Relaxed structures: Fe3Mn2Pt4Ni3

In Fe3Mn2Pt4Ni3, every Ni atom was replaced by Cu, Ag or Au. Each began in the structure of Fe3Mn2Pt4Ni3, and the atoms and the lattice relaxed within its symmetry.

Fe3Mn2Pt4Ni3 (P2/m), spin-polarized, relaxed in PBEsol (doubtful):
{"group": "P2/m", "cell": {"a": 5.202, "b": 3.725, "c": 8.246, "beta": 108.11}, "sites": [["Fe", "1a", 0, 0, 0], ["Fe", "2m", 0.3432, 0, 0.665], ["Mn", "2n", 0.1657, 0.5, 0.8441], ["Ni", "1f", 0, 0.5, 0.5], ["Ni", "2n", 0.333, 0.5, 0.1651], ["Pt", "1d", 0.5, 0, 0], ["Pt", "1h", 0.5, 0.5, 0.5], ["Pt", "2m", 0.1443, 0, 0.3255]]}

Fe3Mn2Pt4Au3 (P2/m), held on the lattice of Fe3Mn2Pt4Ni3, spin-polarized, relaxed in PBEsol:
{"group": "P2/m", "cell": {"a": 5.202, "b": 3.725, "c": 8.246, "beta": 108.11}, "sites": [["Au", "1f", 0, 0.5, 0.5], ["Au", "2n", 0.3265, 0.5, 0.1611], ["Fe", "1a", 0, 0, 0], ["Fe", "2m", 0.3419, 0, 0.6673], ["Mn", "2n", 0.1709, 0.5, 0.8353], ["Pt", "1d", 0.5, 0, 0], ["Pt", "1h", 0.5, 0.5, 0.5], ["Pt", "2m", 0.1456, 0, 0.3235]]}
